Computed properties of RbNaTeBr4Cl2 (C2)

This crystal was built from KNaTeBr6 (P312) by replacing 33.3% of the Br by Cl in an ordered pattern, then replacing K by Rb.

HSE06: hybrid DFT (our DFT code), gave the structure
r2SCAN: meta-GGA DFT (our DFT code), relaxed for itself
PET-OMAD-S+D3(BJ): machine-learned potential, relaxed for itself

Computing times, on virtual CPUs of a shared AMD EPYC server
Method | k-points | One run
HSE06 (our DFT code) | 4×4×4 | 2.1 min on 2 CPUs
r2SCAN (our DFT code) | 4×4×4 | 84 s on 1 CPU
rSCAN (VASP) | 4×4×4 | not given
HSE12 (our DFT code) | 3×3×3 | 74 s on 2 CPUs
PET-OMAD-S+D3(BJ) | n/a | under 1 s on 1 CPU
One run is the wall time to compute the 9-atom cell from scratch, at fixed geometry with those k-points, plus any analysis of its bands, orbitals and charges, which differs between methods. Semilocal runs correct the energies, forces and stresses of HSE12 (our DFT code) for a coarse k-mesh, and a single run's time leaves them out.

Spin-orbit coupling is left out of the properties listed below, though the crystal holds Te. The formation energy's elemental references include the Br2 molecule.

data_RbNaTeBr4Cl2
_symmetry_space_group_name_H-M 'C2'
_symmetry_Int_Tables_number 5
_cell_length_a 7.243
_cell_length_b 12.785
_cell_length_c 7.4
_cell_angle_alpha 90
_cell_angle_beta 91.99
_cell_angle_gamma 90
loop_
_atom_site_label
_atom_site_fract_x
_atom_site_fract_y
_atom_site_fract_z
Na1 0 0.3281 0.5
Rb1 0 0.0214 0
Br1 0.1498 0.8085 0.2797
Br2 0.1172 0.5106 0.2794
Cl1 0.1965 0.1737 0.3151
Te1 0 0.6649 0.5

Property | HSE06 | r2SCAN | PET-OMAD-S+D3(BJ)
Band gap (eV) | 3.47 | 2.95 | n/a
Formation energy (eV/atom) | −1.139 | −1.265 | −1.223
Volume per atom (Å³) | 38.04 | 36.98 | 33.25
Harmonic-mean electron mass (m_e) | n/a | 1.525 | n/a
Highest TO phonon at Γ (cm⁻¹) | 254 | 248 | 254

In HSE06 the gap is nearly direct. Local-orbital LDA in the program CP2K disagrees on the harmonic-mean electron mass, giving 0.903 m_e.

At 0 K, HSE06 finds no imaginary vibration at the zone centre, though PBEsol in our DFT code finds a vibration that is very soft or unstable.